Trigonal Ga5ScN6 from first principles

This crystal was derived from Ga5AlN6 (R3; itself made from GaN by substitution) by replacing Al by Sc.

We optimised the atoms and lattice with plane-wave PBEsol, keeping the symmetry. We then ran the hybrid PBEsol0 on the result. For comparison we relaxed it with the machine-learned potential MACE-MPA-0 and r2SCAN.

Computing times, on virtual CPUs of a shared Intel Xeon (Granite Rapids) server
Method | k-points | One run
PBEsol | 5×5×5 | 60 s on 1 CPU
r2SCAN | 5×5×5 | 41 s on 1 CPU
PBEsol0 | 3×3×3 | 78 s on 1 CPU
MACE-MPA-0 | n/a | under 1 s on 1 CPU
One run is the wall time to compute the 12-atom cell from scratch, at fixed geometry with those k-points, plus any analysis of its bands, orbitals and charges, which differs between methods.

The crystal is trigonal, R3 (No. 146, hexagonal axes), with a = 5.615 Å, c = 15.574 Å. Its sites are N 3a (0, 0, 0.6300), 9b (0.3140, 0.3355, 0.1249), 3a (0, 0, 0.2908), 3a (0, 0, 0.9606); Sc 3a (0, 0, 0.8277); Ga 3a (0, 0, 0.5020), 9b (0.3318, 0.3259, 0.3331), 3a (0, 0, 0.1650). Sc has 4 N at 2.07 Å; Ga has 4 N at 1.93 to 1.99 Å.

Property | Method and value
Band gap (eV) | PBEsol gives 2.19, PBEsol0 gives 4.11, r2SCAN gives 2.64
Formation energy (eV/atom) | PBEsol gives −0.747, MACE-MPA-0 gives −0.694, r2SCAN gives −0.828
Volume per atom (Å³) | PBEsol gives 11.81, MACE-MPA-0 gives 12.01, r2SCAN gives 11.84
Mean static permittivity | PBEsol gives 11.3, r2SCAN gives 10.7
Bulk modulus (GPa) | PBEsol gives 177, MACE-MPA-0 gives 149, r2SCAN gives 184
Harmonic-mean electron mass (m_e) | PBEsol gives 0.210, r2SCAN gives 0.221

In PBEsol the gap is direct; the valence edge is mainly N p; the conduction edge is mainly N s and Ga s. The tight-binding model GFN1-xTB disagrees on the bulk modulus, giving 102 GPa.

At 0 K, PBEsol finds no imaginary vibration at the zone centre.